Relaxed structures: Co

The outermost plane of Co on both faces of a (10-10) film of Co was replaced by Fe, Ru or Rh. The film has 10 atoms in its cell. They relaxed, at the in-plane lattice that an earlier step gave it.

A (10-10) film of Co, about 11 Å thick, spin-polarized, relaxed in PBE (VASP):
10
Lattice="2.4927 0 0 0 4.023 0 0 0 22.3539" pbc="T T F"
Co 1.246 3.017 6.587
Co 0 1.006 7.209
Co 0 3.017 8.663
Co 1.246 1.006 9.37
Co 1.246 3.017 10.826
Co 0 1.006 11.528
Co 0 3.017 12.984
Co 1.246 1.006 13.691
Co 1.246 3.017 15.145
Co 0 1.006 15.766

A (10-10) film of Co, about 11 Å thick, with Fe for the outermost Co, spin-polarized, relaxed in PBE (VASP):
10
Lattice="2.4927 0 0 0 4.023 0 0 0 22.1779" pbc="T T F"
Fe 1.246 3.017 6.466
Co 0 1.006 7.126
Co 0 3.017 8.601
Co 1.246 1.006 9.272
Co 1.246 3.017 10.739
Co 0 1.006 11.438
Co 0 3.017 12.906
Co 1.246 1.006 13.577
Co 1.246 3.017 15.052
Fe 0 1.006 15.712

A (10-10) film of Co, about 11 Å thick, with Ru for the outermost Co, spin-polarized, relaxed in PBE (VASP):
10
Lattice="2.4927 0 0 0 4.023 0 0 0 22.1779" pbc="T T F"
Ru 1.246 3.017 6.328
Co 0 1.006 7.12
Co 0 3.017 8.575
Co 1.246 1.006 9.279
Co 1.246 3.017 10.733
Co 0 1.006 11.445
Co 0 3.017 12.899
Co 1.246 1.006 13.603
Co 1.246 3.017 15.058
Ru 0 1.006 15.85

A (10-10) film of Co, about 11 Å thick, with Rh for the outermost Co, spin-polarized, relaxed in PBE (VASP):
10
Lattice="2.4927 0 0 0 4.023 0 0 0 22.1779" pbc="T T F"
Rh 1.246 3.017 6.282
Co 0 1.006 7.136
Co 0 3.017 8.555
Co 1.246 1.006 9.292
Co 1.246 3.017 10.725
Co 0 1.006 11.453
Co 0 3.017 12.886
Co 1.246 1.006 13.622
Co 1.246 3.017 15.042
Rh 0 1.006 15.896
